Monoclinic Zr2SnGeO8 from first principles

Zr2SnGeO8 was built from Sn3GeO8 (P2/m; itself made from SnO2 by substitution) by replacing 66.7% of the Sn by Zr in an ordered pattern.

The geometry is from PBEsol (VASP, 520 eV cutoff) under symmetry constraints. Single-point runs followed with rSCAN (VASP). Values from the machine-learned potential SevenNet-l3i5 follow a separate relaxation.

Computing times, on virtual CPUs of a shared server
Method | k-points | One run
PBEsol (VASP) | 6×9×3 | 3.1 min on 2 CPUs
rSCAN (VASP) | 6×9×3 | 2.2 min on 6 CPUs
SevenNet-l3i5 | n/a | 1.5 s on 1 CPU
One run is the wall time to compute the 12-atom cell from scratch, at fixed geometry with those k-points, plus any analysis of its bands, orbitals and charges, which differs between methods.

The crystal is monoclinic (P2/m). Its primitive cell in extended XYZ format, in Å:
12
Lattice="4.7398 0 -0.0443 0 3.1492 0 -0.0886 0 9.511" pbc="T T T"
O 0.793 1.575 8.654
O 3.76 1.575 5.663
O 3.329 0 8.152
O 1.411 0 6.256
O 0.891 1.575 3.804
O 3.859 1.575 0.813
O 3.24 0 3.21
O 1.322 0 1.315
Ge 0 0 0
Zr 2.315 1.575 7.22
Zr 2.336 1.575 2.247
Sn -0.044 0 4.755

Property | Method and value
Band gap (eV) | PBEsol gives 1.74, rSCAN gives 2.35
Formation energy (eV/atom) | PBEsol gives −2.587, SevenNet-l3i5 gives −2.416
Volume per atom (Å³) | PBEsol gives 11.83, SevenNet-l3i5 gives 12.28
Bulk modulus (GPa) | SevenNet-l3i5 gives 192
Harmonic-mean electron mass (m_e) | PBEsol gives 0.379
Harmonic-mean hole mass (m_e) | PBEsol gives 1.78

In PBEsol the gap is direct; the valence edge is mainly O p. The force field rigid-ion Morse disagrees on the bulk modulus, giving 254 GPa.

At 0 K, SevenNet-l3i5 finds no imaginary vibration in a supercell of 48 atoms. Its PBEsol energy of mixing from Sn3GeO8 and Zr3GeO8 in the P2/m structure is +9 meV/atom.